Relaxed structures: MgHg2Zn3Te6

The amount of As in MgHg2Zn3Te6 was varied, by putting it in place of one Te atom (next to 3 Hg and 1 Zn) in cells of 24 and 12 atoms. In each cell the atoms and the lattice relaxed.

MgHg2Zn3Te6 (Cm), relaxed in LDA (CP2K):
{"group": "Cm", "cell": {"a": 22.96, "b": 4.39, "c": 7.228, "beta": 90.17}, "sites": [["Hg", "2a", 0.0538, 0.5, 0.001], ["Hg", "2a", 0.1177, 0, 0.5012], ["Mg", "2a", 0.4397, 0, 0.5042], ["Te", "2a", 0.0535, 0.5, 0.3856], ["Te", "2a", 0.119, 0, 0.8858], ["Te", "2a", 0.2304, 0, 0.3647], ["Te", "2a", 0.2767, 0.5, 0.8656], ["Te", "2a", 0.3833, 0.5, 0.3607], ["Te", "2a", 0.4368, 0, 0.8864], ["Zn", "2a", 0.2272, 0, 0.9992], ["Zn", "2a", 0.2784, 0.5, 0.4984], ["Zn", "2a", 0.3836, 0.5, 0.9971]]}

As substituting for Te (next to 3 Hg and 1 Zn) in MgHg2Zn3Te6 (Cm), 8.33% As, relaxed in PBEsol (Quantum ESPRESSO):
24
Lattice="-0.0209 -4.3406 7.2654 0.02 -4.3409 -7.2657 11.5317 2.1716 -0.0324" pbc="T T T"
Hg 8.825 -2.166 -3.932
Mg 1.396 -2.165 -3.654
Zn 5.156 -4.333 -3.616
Te 10.31 -4.286 -2.795
Te 10.315 -0.054 -2.79
Te 2.722 -4.346 -2.631
Te 6.308 -2.167 -2.647
Zn 6.385 -6.504 0
Hg 10.189 -4.579 0.011
Zn 2.653 -4.34 0.006
Zn 6.314 -2.173 0.022
Zn 2.678 0.001 0.041
Hg 10.177 0.238 0.016
Te 1.384 -6.514 0.833
As 8.683 -6.505 0.79
Te 1.381 -2.167 0.829
Te 8.837 -2.174 0.761
Te 5.126 -4.351 0.972
Te 5.151 0.014 0.977
Hg 8.89 -2.172 3.539
Zn 5.122 -4.347 3.648
Mg 1.369 -2.178 3.605
Te 6.29 -2.172 4.598
Te 2.699 -4.338 4.658

As substituting for Te (next to 3 Hg and 1 Zn) in MgHg2Zn3Te6 (Cm), 16.7% As, relaxed in PBEsol (Quantum ESPRESSO):
12
Lattice="0 4.3155 0 -0.0081 0 7.2565 11.3865 -2.1577 -0.0133" pbc="T T T"
Zn 2.611 0 0.038
Zn 6.321 2.158 0.031
Hg 9.904 0 0.088
Te 1.318 2.158 0.835
As 8.633 2.158 0.777
Te 5.094 0 0.987
Hg 8.813 2.158 3.311
Mg 1.36 2.158 3.611
Zn 5.12 0 3.659
Te 10.147 0 4.52
Te 6.275 2.158 4.618
Te 2.694 0 4.658

As substituting for Te (next to 3 Hg and 1 Zn) in MgHg2Zn3Te6 (Cm), 16.7% As, relaxed in LDA (CP2K):
12
Lattice="0 4.2871 0 -0.0063 0 7.2066 11.3022 -2.1436 -0.0104" pbc="T T T"
Zn 2.596 0 0.048
Zn 6.279 2.144 0.031
Hg 9.833 0 0.089
Te 1.311 2.144 0.829
As 8.572 2.144 0.768
Te 5.061 0 0.978
Hg 8.735 2.144 3.286
Zn 5.087 0 3.624
Mg 1.352 2.144 3.597
Te 10.056 0 4.489
Te 2.687 0 4.637
Te 6.222 2.144 4.586
